Y5ScP2As3Sb (Cm)

Y5ScP2As3Sb was modelled from Sc6P2As3Sb (C2/m) by replacing 83.3% of the Sc by Y in an ordered pattern.

Method
r2SCAN: meta-GGA DFT (our DFT code), gave the structure
PBEsol: plane-wave DFT (our DFT code), relaxed for itself
PET-OMat-S: machine-learned potential, relaxed for itself

Computing times, on virtual CPUs of a shared AMD EPYC server
Method | k-points | One run
r2SCAN (our DFT code) | 8×4×8 | 2.4 min on 2 CPUs
PBEsol (our DFT code) | 8×4×8 | 2.8 min on 1 CPU
r2SCAN-L (VASP) | 8×4×8 | not given
r2SCAN+SOC (our DFT code) | 8×4×8 | 2.6 min on 6 CPUs
HSE06 (our DFT code) | 8×4×8 | 81 s on 12 CPUs
PET-OMat-S | n/a | under 1 s on 1 CPU
One run is the wall time to compute the 12-atom cell from scratch, at fixed geometry with those k-points, plus any analysis of its bands, orbitals and charges, which differs between methods.

The formation energy's elemental references include orthorhombic P. The density of states is a broadened average over interpolated bands, and can be 20% or more from the value at the Fermi level itself.

Properties
Property | r2SCAN | PBEsol | PET-OMat-S
Formation energy (eV/atom) | −1.696 | −1.480 | −1.446
Volume per atom (Å³) | 24.32 | 23.34 | 24.31
Bulk modulus (GPa) | 80 | 82 | 73
Density of states within 0.4 eV of E_F (states/eV per atom) | 0.10 | 0.14 | n/a

It has no band gap in r2SCAN, and the states at the Fermi level are mainly Y d and As p. It has none in HSE06 either.

Stability
At 0 K, PBEsol finds no imaginary vibration at the zone centre. Its r2SCAN energy of mixing from Sc6P2As3Sb and Y6P2As3Sb in the C2/m structure is +25 meV/atom.

Structure
The crystal is monoclinic (Cm). Its primitive cell in POSCAR format:
Y5ScP2As3Sb
1.0
0 4.0902 0
-1.8532 0 8.0044
8.9186 -2.0451 -0.0245
P Sc Y As Sb
2 1 5 3 1
Direct
0.3281 0.6619 0.6562
0.6684 0.3454 0.3369
0.1704 0.5802 0.3407
0.8306 0.4207 0.6613
0.1722 0.0921 0.3443
0.8262 0.9061 0.6525
0.4972 0.7355 0.9943
0.5043 0.2664 0.0086
0.0038 0.5025 0.0076
0.3348 0.1684 0.6696
0.6644 0.8208 0.3288
0.9997 0.0001 0.9993